Relaxed structures from a DFT study of Sn on Te's site in As2Te3 (C2/m)

They can include metastable forms and reference structures, such as a clean host or a free molecule. Learned potentials proposed many of the starting structures, and made any amorphous part.

A periodic cell (As40SnTe59), relaxed in r2SCAN+rVV10:
100
Lattice="-14.6132 0 -0.0479 -6.4507 10.0542 -9.9761 -6.4507 -10.0542 -9.9761" pbc="T T T"
Te -14.797 0.004 -19.66
As -17.335 0 -18.549
Te -12.657 -1.993 -17.083
Te -19.935 0.003 -17.111
Te -12.653 2.002 -17.06
Te -16.448 -2.047 -16.646
Te -23.718 -0.009 -16.623
Te -16.409 1.963 -16.595
As -11.608 -4.021 -15.585
As -18.884 -1.986 -15.592
As -11.599 4.027 -15.551
As -11.55 -0.001 -15.545
As -18.849 1.981 -15.548
As -15.218 4.206 -14.526
As -22.344 -1.97 -14.387
As -22.347 1.977 -14.424
As -14.906 -4.016 -14.18
As -14.929 0.001 -14.208
Te -10.216 1.988 -13.357
Te -10.262 -6 -13.326
Te -17.403 -3.982 -13.317
Te -10.215 -1.991 -13.315
Te -17.451 -0.032 -13.34
Te -17.565 3.99 -13.323
Te -10.287 6.042 -13.347
Te -21.223 0.012 -12.956
Te -21.364 4.032 -12.888
Te -14.075 6.064 -12.921
Te -13.974 -6.06 -12.78
Te -21.321 -4.003 -12.846
Te -13.946 2.005 -12.771
Te -13.877 -1.926 -12.614
As -9.493 0.012 -11.488
As -9.314 -8.018 -11.391
As -16.564 -6.019 -11.375
As -16.569 2.029 -11.41
As -9.291 4.036 -11.419
As -16.619 6.059 -11.418
As -9.337 8.083 -11.43
As -9.249 -3.984 -11.34
As -16.606 -1.984 -11.299
Te -11.897 4.039 -10.352
Te -11.857 -8.003 -10.263
Te -19.145 -6.019 -10.318
Te -11.863 -4.024 -10.284
Te -19.158 -2.003 -10.317
Sn -12.002 0.092 -10.321
Te -19.157 2.01 -10.347
Te -19.184 6.048 -10.337
Te -11.895 8.076 -10.332
Te -8.41 -1.973 -9.656
Te -8.401 2.054 -9.671
Te -15.669 4.029 -9.652
Te -8.381 6.068 -9.682
Te -15.675 8.045 -9.675
Te -15.654 -8.047 -9.633
Te -8.333 -6.039 -9.636
Te -15.657 -4.015 -9.567
Te -15.653 0.02 -9.565
As -11.039 -1.989 -8.744
As -18.208 -8.037 -8.584
As -18.209 -4.035 -8.568
As -18.227 0.043 -8.57
As -10.928 2.225 -8.641
As -18.224 4.045 -8.622
As -10.92 6.138 -8.611
As -18.22 8.043 -8.593
As -10.865 -6.089 -8.527
Te -6.234 -4.011 -7.082
Te -6.239 0.024 -7.081
Te -6.244 4.034 -7.115
Te -13.546 6.064 -7.11
Te -13.471 -6.031 -7.044
Te -13.474 -1.992 -7.019
Te -13.533 2.052 -7.046
Te -17.316 6.041 -6.654
Te -17.31 -6.03 -6.637
Te -17.324 -1.989 -6.603
Te -17.328 2.039 -6.631
Te -10.022 4.053 -6.617
Te -9.906 -4.027 -6.489
Te -9.919 0.035 -6.508
As -5.167 -1.995 -5.551
As -5.164 2.052 -5.568
As -12.47 4.082 -5.576
As -12.387 -4.026 -5.509
As -12.397 0.044 -5.534
As -16.017 -4.007 -4.47
As -8.743 -1.94 -4.458
As -16.027 0.028 -4.462
As -8.768 1.931 -4.506
As -15.981 4.059 -4.412
Te -11.15 -1.988 -3.335
Te -3.844 0.035 -3.343
Te -11.128 2.06 -3.323
Te -14.938 -1.993 -2.944
Te -7.622 0.035 -2.937
Te -14.917 2.031 -2.919
As -10.185 0.029 -1.409
Te -12.731 0.019 -0.344

A periodic cell (As20SnTe29, charge -2), relaxed in r2SCAN+rVV10 with forces of up to 0.16 eV/Å left:
50
Lattice="-0.8559 0 9.9521 7.3066 -10.0542 0.0239 7.3066 10.0542 0.0239" pbc="T T T"
Te 5.273 -1.948 0.341
Te 5.273 1.947 0.343
Te 5.471 -5.989 0.419
Te 5.469 5.992 0.421
Te 12.887 0.001 0.479
As 2.613 -1.945 1.216
As 2.612 1.94 1.218
As 10.331 0.002 1.431
As 10.27 -3.95 1.486
As 10.27 3.955 1.48
Te 7.476 -3.948 2.718
Te 7.467 0.003 2.658
Te 7.474 3.951 2.712
Te 7.466 -8.007 2.783
Te 7.462 8.013 2.784
Te 3.672 -0.001 3.385
Te 3.665 -4.127 3.516
Te 10.948 -1.949 3.468
Te 10.947 1.957 3.467
Te 3.67 4.127 3.518
As 8.492 -5.919 4.233
As 8.436 -1.96 4.201
As 1.191 -0.003 4.177
As 8.433 1.966 4.199
As 8.491 5.916 4.232
As 5.191 -1.924 5.639
As 5.19 1.928 5.64
As 5.221 -5.947 5.731
As 5.213 5.945 5.724
As 12.867 -0.001 5.957
Te 2.715 -2.023 6.585
Te 2.714 2.023 6.588
Te 10.102 -3.947 6.697
Te 10.344 0.002 6.668
Te 10.107 3.948 6.695
Te 6.277 0.001 7.11
Te 6.234 -3.948 7.175
Te 6.233 3.951 7.175
Te 6.442 7.971 7.35
Te 6.444 -7.977 7.355
As 3.331 0.001 8.426
As 3.623 -3.933 8.615
As 11.032 -2.046 8.605
As 11.032 2.046 8.604
As 3.621 3.934 8.619
Sn 0.762 -0.001 9.446
Te 8.483 -1.999 9.605
Te 8.481 1.998 9.602
Te 8.353 5.996 9.645
Te 8.354 -5.993 9.654

A periodic cell (As40SnTe59, charge -2), relaxed in r2SCAN+rVV10:
100
Lattice="-14.6132 0 -0.0479 -6.4507 10.0542 -9.9761 -6.4507 -10.0542 -9.9761" pbc="T T T"
Te -14.779 0.002 -19.688
As -17.328 0.014 -18.588
Te -12.613 -1.991 -17.083
Te -19.903 0.009 -17.137
Te -12.615 2.01 -17.095
Te -23.697 0.004 -16.655
Te -16.39 -1.968 -16.612
Te -16.39 1.972 -16.621
As -11.548 -4.021 -15.588
As -18.826 -1.968 -15.592
As -11.513 0.012 -15.566
As -18.821 1.995 -15.6
As -11.552 4.044 -15.601
As -15.161 -4.106 -14.501
As -15.124 4.058 -14.458
As -22.333 -1.991 -14.408
As -22.321 1.97 -14.404
As -14.936 -0.01 -14.26
Te -10.237 -6.022 -13.352
Te -17.526 -3.978 -13.326
Te -10.193 -1.988 -13.341
Te -17.42 0.008 -13.318
Te -10.183 1.997 -13.336
Te -17.516 3.991 -13.333
Te -10.237 6.015 -13.343
Te -21.209 -0.006 -12.966
Te -14.039 -6.051 -12.943
Te -21.309 -4.021 -12.892
Te -21.299 4.002 -12.881
Te -14.028 6.032 -12.927
Te -13.952 -2.065 -12.825
Te -13.946 2.055 -12.807
As -16.593 -6.047 -11.452
As -9.477 -0.004 -11.481
As -9.306 -8.038 -11.407
As -16.532 -2.024 -11.417
As -16.542 1.999 -11.407
As -16.59 6.019 -11.446
As -9.306 8.011 -11.404
As -9.262 -3.967 -11.343
As -9.258 3.948 -11.338
Sn -12.062 0.013 -10.466
Te -19.147 -6.033 -10.361
Te -19.119 -2.005 -10.363
Te -19.12 2.011 -10.355
Te -19.141 6.032 -10.352
Te -11.843 -8.02 -10.306
Te -11.843 -4.008 -10.288
Te -11.835 4.017 -10.285
Te -11.842 8.013 -10.302
Te -15.636 -8.051 -9.707
Te -8.32 -6.037 -9.673
Te -15.627 -4.055 -9.671
Te -8.39 -1.978 -9.678
Te -8.383 1.971 -9.676
Te -15.621 4.058 -9.663
Te -8.319 6.039 -9.664
Te -15.63 8.053 -9.705
Te -15.6 0.006 -9.621
As -11.033 -1.915 -8.728
As -11.03 1.932 -8.718
As -18.183 -8.03 -8.626
As -18.173 -4.007 -8.64
As -18.153 0.006 -8.618
As -18.164 4.033 -8.629
As -18.177 8.051 -8.621
As -10.842 -6.012 -8.539
As -10.845 6.042 -8.538
Te -13.444 -6.038 -7.11
Te -6.191 -4.006 -7.127
Te -13.473 -2.026 -7.14
Te -6.19 0.016 -7.094
Te -13.464 2.049 -7.128
Te -6.18 4.028 -7.119
Te -13.444 6.055 -7.097
Te -17.279 -6.038 -6.683
Te -17.271 -2.017 -6.675
Te -17.266 2.012 -6.668
Te -17.271 6.042 -6.676
Te -9.924 -4.061 -6.571
Te -9.956 -0.004 -6.639
Te -9.916 4.058 -6.554
As -12.357 -4.035 -5.593
As -5.098 -2.003 -5.6
As -12.392 0.001 -5.646
As -5.091 2.03 -5.586
As -12.362 4.049 -5.579
As -8.692 -1.994 -4.475
As -15.98 -0.014 -4.45
As -8.692 1.968 -4.479
As -15.962 -4.059 -4.427
As -15.965 4.026 -4.439
Te -11.1 -2.013 -3.383
Te -3.797 -0.006 -3.36
Te -11.102 2.008 -3.384
Te -14.882 2.002 -2.95
Te -14.882 -2.027 -2.946
Te -7.581 -0.013 -2.935
As -10.144 -0.013 -1.446
Te -12.702 -0.004 -0.376

A periodic cell (As20SnTe29), relaxed in r2SCAN+rVV10 with forces of up to 0.10 eV/Å left:
50
Lattice="-0.8559 0 9.9521 7.3066 -10.0542 0.0239 7.3066 10.0542 0.0239" pbc="T T T"
Te 5.421 -6.004 0.331
Te 5.422 6.002 0.33
Te 5.29 -1.963 0.442
Te 5.286 1.966 0.442
As 10.187 -3.981 1.371
As 10.254 0.001 1.386
As 10.183 3.981 1.367
As 2.698 -2.041 1.476
As 2.693 2.038 1.47
Te 7.917 -0.001 2.563
Te 7.424 -8.012 2.752
Te 7.431 8.008 2.764
Te 7.538 -3.992 2.856
Te 7.534 3.995 2.854
Te 11.1 -2.024 3.359
Te 3.506 0.002 3.426
Te 11.093 2.024 3.363
Te 3.706 -4.042 3.552
Te 3.696 4.038 3.554
As 1.05 0.002 4.234
As 8.515 -5.994 4.321
As 8.689 -2.047 4.312
As 8.677 2.044 4.306
As 8.527 5.986 4.327
As 5.003 -5.811 5.537
As 5.004 5.813 5.54
As 12.49 0.002 5.722
As 5.251 -1.938 5.777
As 5.25 1.942 5.781
Te 2.731 -1.983 6.632
Te 2.73 1.985 6.637
Te 9.977 -3.975 6.684
Te 10.06 0 6.67
Te 9.976 3.979 6.686
Te 6.152 -7.968 7.105
Te 6.154 7.968 7.103
Te 6.168 -3.995 7.164
Te 6.164 3.999 7.171
Te 6.242 0.001 7.335
As 3.391 -0.001 8.426
As 11.04 -2.116 8.458
As 11.038 2.12 8.455
As 3.58 -3.876 8.714
As 3.576 3.878 8.715
Te 8.375 -2.058 9.645
Te 8.37 2.06 9.643
Te 8.295 -6.045 9.681
Te 8.298 6.048 9.68
Sn 1.041 -0.003 9.839
Te 12.888 -0.004 9.963

A periodic cell (As40SnTe59), relaxed in r2SCAN+rVV10:
100
Lattice="-14.6132 0 -0.0479 -6.4507 10.0542 -9.9761 -6.4507 -10.0542 -9.9761" pbc="T T T"
Te -14.779 0.011 -19.624
As -17.315 0.013 -18.556
Te -12.592 -2.016 -17.121
Te -12.602 2.039 -17.124
Te -19.913 0.003 -17.05
Te -16.359 -1.977 -16.589
Te -23.717 0.007 -16.649
Te -16.367 1.977 -16.584
As -11.49 -3.967 -15.553
As -18.784 -1.977 -15.553
As -11.559 0.016 -15.624
As -18.798 1.996 -15.554
As -11.504 4.01 -15.58
As -15.173 -4.21 -14.599
As -22.495 -2.151 -14.562
As -15.175 4.158 -14.573
As -22.499 2.113 -14.513
As -14.872 -0.016 -14.334
Te -10.252 -6.06 -13.382
Te -10.24 -2.015 -13.364
Te -17.456 -3.972 -13.288
Te -10.259 2.016 -13.342
Te -17.477 3.979 -13.291
Te -10.238 6.053 -13.341
Te -17.296 -0.003 -13.248
Te -13.996 -6.087 -12.988
Te -14 6.057 -12.988
Te -21.364 -4.031 -12.938
Te -13.873 -2.096 -12.922
Te -21.352 0.006 -12.935
Te -13.899 2.097 -12.923
Te -21.363 4.011 -12.913
As -8.973 0.001 -11.455
As -9.286 -8.052 -11.378
As -16.53 -6.033 -11.44
As -9.285 -3.937 -11.354
As -16.28 -2.019 -11.442
As -16.282 1.985 -11.424
As -9.321 3.948 -11.37
As -16.541 5.999 -11.436
As -9.278 8.015 -11.373
Sn -12.279 0.008 -10.544
Te -19.083 -5.998 -10.357
Te -18.989 -1.981 -10.379
Te -19.016 1.985 -10.364
Te -11.823 -8.023 -10.281
Te -11.87 -4.041 -10.288
Te -11.877 4.054 -10.285
Te -19.088 5.998 -10.348
Te -11.816 8.016 -10.279
Te -15.596 -8.062 -9.693
Te -8.312 -5.994 -9.656
Te -15.524 -4.078 -9.657
Te -8.368 -1.992 -9.658
Te -15.204 0.006 -9.657
Te -8.396 1.981 -9.653
Te -15.534 4.078 -9.655
Te -8.308 5.998 -9.651
Te -15.593 8.056 -9.695
As -18.079 -3.948 -8.675
As -11.195 -1.904 -8.731
As -11.178 1.921 -8.726
As -18.101 3.952 -8.67
As -18.135 -8.022 -8.637
As -18.252 0.003 -8.572
As -18.131 8.05 -8.631
As -10.823 -6.022 -8.543
As -10.822 6.053 -8.537
Te -5.984 0.008 -7.18
Te -13.435 -6.055 -7.053
Te -6.097 -4.015 -7.114
Te -13.438 -2.046 -7.063
Te -6.085 4.039 -7.073
Te -13.432 2.078 -7.038
Te -13.422 6.064 -7.038
Te -17.184 -2.025 -6.654
Te -9.95 -0.001 -6.698
Te -17.206 -6.043 -6.626
Te -9.903 -4.031 -6.554
Te -17.174 2.02 -6.644
Te -17.192 6.053 -6.612
Te -9.885 4.03 -6.539
As -4.984 -2.073 -5.569
As -12.332 -4.067 -5.531
As -12.287 0.004 -5.542
As -4.942 2.145 -5.49
As -12.322 4.078 -5.515
As -8.652 -1.98 -4.478
As -8.649 1.943 -4.476
As -15.951 -4.008 -4.42
As -15.904 -0.015 -4.389
As -15.953 3.973 -4.439
Te -11.066 -2.009 -3.384
Te -11.06 2.007 -3.382
Te -3.728 -0.005 -3.321
Te -14.843 -2.029 -2.882
Te -7.52 -0.019 -2.945
Te -14.849 2.005 -2.884
As -10.082 -0.015 -1.443
Te -12.636 -0.001 -0.372

A periodic cell (As20SnTe29), relaxed in r2SCAN+rVV10 with forces of up to 0.13 eV/Å left:
50
Lattice="-0.8559 0 9.9521 7.3066 -10.0542 0.0239 7.3066 10.0542 0.0239" pbc="T T T"
Te 5.48 -5.987 0.364
Te 5.336 -2.03 0.393
Te 12.948 -0.028 0.428
Te 5.333 1.975 0.402
Te 5.483 5.935 0.368
As 2.347 -1.95 1.188
As 2.325 1.901 1.198
As 10.26 -3.925 1.402
As 10.253 3.882 1.387
As 10.187 -0.022 1.457
Te 7.677 -0.02 2.683
Te 7.63 -4.052 2.905
Te 7.62 3.997 2.895
Te 7.619 -8.001 2.985
Te 7.622 7.951 2.974
Te 11.062 -1.998 3.413
Te 3.836 -0.025 3.371
Te 11.058 1.958 3.409
Te 3.89 -4.097 3.524
Te 3.892 4.045 3.532
As 8.616 -2.028 4.301
As 1.441 -0.033 4.336
As 8.612 1.981 4.298
As 8.781 -5.96 4.504
As 8.776 5.909 4.49
As 4.848 -2.019 5.478
As 4.851 1.978 5.482
As 4.997 -5.864 5.565
As 4.994 5.82 5.573
As 12.784 -0.026 5.867
Te 9.953 -3.991 6.71
Te 2.522 -2.026 6.653
Te 10.301 -0.026 6.699
Te 2.529 1.977 6.66
Te 9.96 3.939 6.712
Te 6.187 -0.029 6.984
Te 6.068 -3.952 7.068
Te 6.068 3.909 7.069
Te 6.323 -7.963 7.244
Te 6.326 7.914 7.249
As 3.594 -3.957 8.598
As 11.129 -2.056 8.573
As 4.116 -0.023 8.623
As 11.131 2.012 8.562
As 3.589 3.901 8.609
Sn 0.282 -0.023 9.446
Te 8.476 -2.039 9.645
Te 8.476 1.986 9.637
Te 8.258 -6.006 9.68
Te 8.264 5.963 9.673

A periodic cell (As20SnTe29), relaxed in r2SCAN+rVV10:
50
Lattice="-0.8559 0 9.9521 7.3066 -10.0542 0.0239 7.3066 10.0542 0.0239" pbc="T T T"
Te 5.423 -2.007 0.314
Te 5.404 -6.054 0.383
Te 5.295 1.973 0.354
Te 5.398 6.079 0.415
Te 12.75 0.012 0.457
As 2.989 -2.211 1.348
As 2.639 1.952 1.321
As 10.151 3.9 1.285
As 10.195 -0.003 1.427
As 10.202 -3.957 1.545
Te 7.377 0.015 2.647
Te 7.31 4.041 2.588
Te 7.46 -3.986 2.745
Te 7.532 -8.095 2.902
Te 7.426 8.043 2.865
Te 3.591 -3.993 3.292
Te 3.811 -0.004 3.447
Te 10.783 2.089 3.417
Te 10.867 -1.895 3.453
Te 3.664 4.13 3.519
As 8.266 2.072 4.134
As 8.358 -1.947 4.223
As 8.347 5.957 4.176
As 8.491 -5.933 4.29
As 1.33 -0.077 4.326
As 5.137 -1.798 5.554
As 5.257 2.006 5.693
As 5.128 5.943 5.712
As 5.388 -5.947 5.8
As 12.829 -0.062 5.908
Te 2.73 -2.019 6.586
Te 10.295 0.051 6.551
Te 2.755 2.035 6.627
Te 10.242 4.009 6.62
Te 9.997 -3.962 6.699
Te 6.291 0.025 7.085
Te 6.261 -3.905 7.169
Te 6.215 4.03 7.217
Te 6.329 7.902 7.311
Te 6.484 -8.183 7.479
As 3.354 0.049 8.415
As 3.706 -4.029 8.513
As 10.907 -2.085 8.575
As 10.987 1.914 8.585
As 3.624 3.965 8.688
Sn 0.737 0.135 9.444
Te 8.405 1.961 9.497
Te 8.419 6.055 9.548
Te 8.389 -2.03 9.649
Te 8.351 -6.02 9.741

A periodic cell (As40SnTe59), relaxed in r2SCAN+rVV10:
100
Lattice="-14.6132 0 -0.0479 -6.4507 10.0542 -9.9761 -6.4507 -10.0542 -9.9761" pbc="T T T"
Te -14.802 0.036 -19.686
As -17.348 0.041 -18.578
Te -12.646 -1.961 -17.062
Te -19.933 0.052 -17.139
Te -12.65 2.031 -17.105
Te -23.724 0.049 -16.652
Te -16.462 2.116 -16.69
Te -16.42 -1.919 -16.621
As -11.592 -3.996 -15.553
As -18.854 -1.928 -15.578
As -11.543 0.04 -15.562
As -18.892 2.048 -15.633
As -11.609 4.059 -15.614
As -15.254 -4.164 -14.55
As -22.369 -1.959 -14.439
As -22.341 1.989 -14.384
As -14.956 0.018 -14.241
As -14.92 4.034 -14.175
Te -10.301 -6.025 -13.378
Te -10.228 -1.943 -13.378
Te -17.454 0.091 -13.351
Te -17.595 -3.955 -13.345
Te -10.204 2.037 -13.323
Te -17.395 4.029 -13.316
Te -10.254 6.024 -13.321
Te -14.118 -6.052 -12.972
Te -21.228 0.002 -12.971
Te -21.392 -4.015 -12.92
Te -13.982 -2.009 -12.835
Te -21.319 4.024 -12.85
Te -13.981 6.105 -12.784
Te -13.861 1.939 -12.639
As -9.337 -8.08 -11.454
As -16.643 -6.048 -11.458
As -9.311 -4.027 -11.46
As -9.481 0.003 -11.486
As -16.575 -2.021 -11.43
As -16.589 6.044 -11.363
As -9.315 8.026 -11.401
As -16.593 2 -11.301
As -9.249 3.993 -11.342
Te -11.906 -8.053 -10.37
Te -19.211 -6.02 -10.365
Te -11.929 -4.014 -10.419
Te -19.17 -1.987 -10.368
Sn -12.018 -0.026 -10.373
Te -19.147 2.038 -10.338
Te -11.857 4.053 -10.297
Te -19.155 6.049 -10.322
Te -11.868 8.039 -10.282
Te -15.684 -8.011 -9.719
Te -8.394 -6.033 -9.722
Te -15.692 -4.026 -9.698
Te -8.427 -2.044 -9.702
Te -8.405 1.991 -9.662
Te -15.662 8.099 -9.652
Te -15.664 -0.006 -9.587
Te -15.654 4.063 -9.575
Te -8.329 6.071 -9.643
As -10.945 -6.088 -8.669
As -18.249 -4.02 -8.652
As -10.98 -2.194 -8.709
As -11.036 1.997 -8.743
As -18.233 -8 -8.62
As -18.239 -0.024 -8.599
As -18.205 4.062 -8.577
As -10.873 6.109 -8.555
As -18.22 8.086 -8.595
Te -13.566 -6.03 -7.166
Te -6.25 -4.01 -7.149
Te -13.576 -2.03 -7.105
Te -6.249 0.008 -7.115
Te -13.489 2.044 -7.076
Te -6.227 4.053 -7.095
Te -13.472 6.092 -7.078
Te -17.327 -6.005 -6.684
Te -10.069 -3.982 -6.709
Te -17.346 -2.018 -6.667
Te -17.317 6.061 -6.651
Te -9.965 -0.003 -6.563
Te -17.329 2.006 -6.634
Te -9.937 4.067 -6.515
As -12.507 -4.034 -5.642
As -5.18 -2.016 -5.618
As -12.419 -0.002 -5.602
As -5.165 2.027 -5.59
As -12.413 4.062 -5.554
As -16.032 -0.028 -4.469
As -8.78 1.94 -4.504
As -16.04 4.014 -4.499
As -15.983 -4.056 -4.406
As -8.733 -1.967 -4.446
Te -3.84 -0.025 -3.356
Te -11.175 1.999 -3.375
Te -11.121 -2.045 -3.332
Te -14.951 2.006 -2.972
Te -14.921 -2.014 -2.929
Te -7.634 -0.007 -2.947
As -10.201 -0.01 -1.427
Te -12.746 0.012 -0.357

A periodic cell (As20SnTe29, charge -1, net moment 1 μB), relaxed in r2SCAN+rVV10 with forces of up to 0.11 eV/Å left:
50
Lattice="-0.8559 0 9.9521 7.3066 -10.0542 0.0239 7.3066 10.0542 0.0239" pbc="T T T"
Te 5.467 -6.066 0.421
Te 5.298 -2.002 0.376
Te 12.829 0.02 0.449
Te 5.287 1.996 0.36
Te 5.487 6.057 0.383
As 2.678 2.032 1.186
As 2.655 -1.992 1.278
As 10.251 0.031 1.333
As 10.261 -3.828 1.355
As 10.238 3.887 1.444
Te 7.457 -0.02 2.632
Te 7.471 -4.043 2.806
Te 7.468 4.018 2.787
Te 7.564 -7.993 2.986
Te 7.559 8.011 2.977
Te 10.917 -1.973 3.424
Te 3.832 -0.017 3.449
Te 10.89 1.937 3.451
Te 3.816 3.992 3.505
Te 3.787 -4.095 3.568
As 8.411 -1.969 4.204
As 8.376 1.939 4.211
As 8.562 -5.943 4.371
As 1.383 0.014 4.356
As 8.555 5.928 4.361
As 4.87 5.658 5.386
As 4.924 -5.772 5.509
As 5.157 -1.893 5.62
As 5.127 1.84 5.639
As 12.97 0.062 5.962
Te 10.422 -0.006 6.577
Te 9.98 -3.973 6.71
Te 2.702 -2.01 6.653
Te 2.669 1.974 6.658
Te 9.936 3.975 6.737
Te 6.123 -3.991 7.096
Te 6.105 3.956 7.057
Te 6.265 -0.026 7.153
Te 6.369 -7.872 7.334
Te 6.519 8.12 7.448
As 3.358 -0.057 8.448
As 11.179 -1.953 8.549
As 11.064 2.063 8.509
As 3.643 3.956 8.58
As 3.645 -3.961 8.657
Te 8.49 -1.989 9.542
Sn 0.816 -0.059 9.533
Te 8.34 -6.004 9.639
Te 8.433 2.035 9.604
Te 8.329 6.012 9.7

A periodic cell (As40SnTe59, charge -1, net moment 1 μB), relaxed in r2SCAN+rVV10:
100
Lattice="-14.6132 0 -0.0479 -6.4507 10.0542 -9.9761 -6.4507 -10.0542 -9.9761" pbc="T T T"
Te -14.777 -0.005 -19.666
As -17.32 0.007 -18.554
Te -12.601 -2 -17.056
Te -19.895 0.005 -17.11
Te -12.599 2 -17.06
Te -16.382 -1.976 -16.627
Te -23.681 -0.006 -16.63
Te -16.389 1.963 -16.616
As -11.55 -4.037 -15.578
As -18.804 -1.958 -15.561
As -18.816 1.989 -15.569
As -11.56 4.052 -15.587
As -11.489 0 -15.525
As -15.185 -4.243 -14.547
As -15.168 4.162 -14.502
As -22.337 -2.011 -14.436
As -22.331 1.971 -14.426
As -14.801 -0.008 -14.155
Te -10.191 -2.021 -13.358
Te -10.192 1.995 -13.351
Te -10.239 -6.04 -13.343
Te -17.499 -3.987 -13.31
Te -17.326 -0.006 -13.308
Te -17.516 3.99 -13.309
Te -10.252 6.02 -13.329
Te -14.049 -6.097 -12.951
Te -21.219 -0.013 -12.987
Te -21.319 -4.035 -12.878
Te -21.325 4.001 -12.868
Te -14.046 6.064 -12.942
Te -13.843 -2.013 -12.693
Te -13.884 2.061 -12.724
As -9.46 -0.024 -11.551
As -9.306 -8.055 -11.405
As -16.584 -6.058 -11.426
As -16.453 -2.017 -11.379
As -16.485 2.005 -11.387
As -16.59 6.029 -11.425
As -9.308 8.022 -11.406
As -9.254 -4.018 -11.339
As -9.271 3.983 -11.345
Te -19.085 -2.004 -10.353
Sn -11.987 -0.014 -10.443
Te -19.096 1.997 -10.358
Te -11.851 -8.025 -10.284
Te -19.128 -6.037 -10.34
Te -11.855 -4.053 -10.297
Te -11.861 4.047 -10.303
Te -19.135 6.031 -10.328
Te -11.857 8.014 -10.281
Te -15.632 -8.057 -9.676
Te -8.321 -6.055 -9.657
Te -8.41 -2.001 -9.676
Te -8.423 1.975 -9.684
Te -8.332 6.041 -9.651
Te -15.628 8.04 -9.683
Te -15.602 -4.066 -9.64
Te -15.58 0.01 -9.573
Te -15.608 4.063 -9.643
As -11.035 -2.002 -8.732
As -11.043 2.002 -8.734
As -18.185 -8.023 -8.589
As -18.158 -3.994 -8.635
As -18.154 0.008 -8.601
As -18.156 4.009 -8.635
As -18.179 8.031 -8.582
As -10.852 -6.085 -8.538
As -10.858 6.107 -8.54
Te -13.447 -6.048 -7.059
Te -6.2 -4.007 -7.129
Te -13.482 -2.051 -7.072
Te -6.18 0.002 -7.113
Te -6.182 4.02 -7.12
Te -13.476 2.083 -7.046
Te -13.44 6.066 -7.033
Te -17.266 6.014 -6.653
Te -17.279 -6.026 -6.649
Te -17.285 -2.015 -6.644
Te -9.962 -0.002 -6.611
Te -17.28 2.006 -6.643
Te -9.896 -4.057 -6.514
Te -9.878 4.051 -6.498
As -5.122 -2.014 -5.599
As -12.388 0.012 -5.606
As -5.113 2.024 -5.589
As -12.364 -4.034 -5.531
As -12.352 4.063 -5.503
As -8.72 -1.965 -4.464
As -8.716 1.913 -4.458
As -15.979 -4.058 -4.414
As -15.986 -0.018 -4.434
As -15.965 4.01 -4.423
Te -11.12 -2.008 -3.348
Te -3.802 -0.005 -3.336
Te -11.12 1.994 -3.347
Te -14.902 -2.023 -2.914
Te -7.585 -0.023 -2.908
Te -14.898 1.986 -2.912
As -10.141 -0.016 -1.39
Te -12.693 -0.007 -0.321

A periodic cell (As20SnTe29), relaxed in HSE06:
50
Lattice="-0.8559 0 9.9521 7.3066 -10.0542 0.0239 7.3066 10.0542 0.0239" pbc="T T T"
Te 5.347 -2.037 0.348
Te 5.155 1.994 0.286
Te 5.386 -6.053 0.442
Te 5.423 5.997 0.354
Te 12.661 0.052 0.518
As 2.568 2.095 1.179
As 10.29 -3.812 1.402
As 2.772 -2.068 1.374
As 10.135 0.095 1.404
As 10.222 3.984 1.528
Te 7.402 -0.044 2.704
Te 7.435 4.001 2.712
Te 7.523 8.026 2.773
Te 7.494 -4.068 2.861
Te 7.508 -7.994 2.972
Te 10.924 -1.987 3.374
Te 3.744 -0.05 3.373
Te 3.645 -4.176 3.526
Te 10.849 1.901 3.453
Te 3.778 3.966 3.493
As 8.45 -2.019 4.238
As 1.302 -0.007 4.236
As 8.34 1.956 4.189
As 8.453 5.97 4.237
As 8.572 -5.919 4.459
As 4.807 5.622 5.326
As 5.273 -1.984 5.623
As 5.184 1.818 5.626
As 5.2 -5.927 5.715
As 12.986 0.148 6.056
Te 9.834 -4.065 6.551
Te 2.824 -2.064 6.586
Te 10.446 -0.043 6.585
Te 2.725 1.894 6.59
Te 10.063 3.963 6.669
Te 6.055 3.931 6.995
Te 6.394 -0.068 7.056
Te 6.233 -3.972 7.172
Te 6.374 -7.753 7.375
Te 6.685 8.534 7.803
As 3.58 -0.092 8.409
As 3.503 3.923 8.483
As 3.611 -3.958 8.629
As 10.892 2.163 8.566
As 11.099 -1.81 8.707
Te 8.532 -1.985 9.539
Te 8.295 -5.978 9.583
Sn 1.173 -0.13 9.591
Te 8.4 2.066 9.606
Te 8.392 5.973 9.694

A periodic cell (As20SnTe29, charge -1, net moment 1 μB), relaxed in HSE06:
50
Lattice="-0.8559 0 9.9521 7.3066 -10.0542 0.0239 7.3066 10.0542 0.0239" pbc="T T T"
Te 5.259 -2.011 0.34
Te 5.249 2.017 0.337
Te 5.434 -6.058 0.357
Te 12.782 -0.001 0.431
Te 5.435 6.059 0.354
As 2.663 -2.013 1.228
As 2.661 2.023 1.211
As 10.238 0.008 1.301
As 10.243 -3.819 1.363
As 10.237 3.832 1.367
Te 7.421 -0.001 2.647
Te 7.475 -4.038 2.8
Te 7.476 4.038 2.794
Te 7.577 -7.972 2.999
Te 7.58 7.984 2.992
Te 10.868 -1.956 3.397
Te 10.865 1.955 3.402
Te 3.776 -4.051 3.545
Te 3.813 0 3.455
Te 3.779 4.041 3.537
As 8.393 -1.958 4.188
As 8.388 1.956 4.186
As 8.562 -5.917 4.369
As 1.382 0.005 4.352
As 8.561 5.92 4.362
As 4.848 -5.677 5.428
As 4.836 5.665 5.413
As 5.132 -1.871 5.638
As 5.119 1.864 5.642
As 13.032 0.019 6.016
Te 10.479 0.001 6.535
Te 9.939 -3.963 6.713
Te 2.691 -1.992 6.651
Te 2.68 1.987 6.657
Te 9.942 3.964 6.722
Te 6.073 -3.969 7.073
Te 6.225 -0.001 7.143
Te 6.063 3.966 7.069
Te 6.434 -7.961 7.436
Te 6.47 8.038 7.472
As 3.33 -0.013 8.431
As 11.141 -1.999 8.51
As 11.13 2.035 8.49
As 3.607 -3.956 8.62
As 3.597 3.961 8.603
Sn 0.8 -0.012 9.529
Te 8.477 -2.006 9.55
Te 8.466 2.017 9.559
Te 8.32 -6.016 9.658
Te 8.327 6.019 9.668
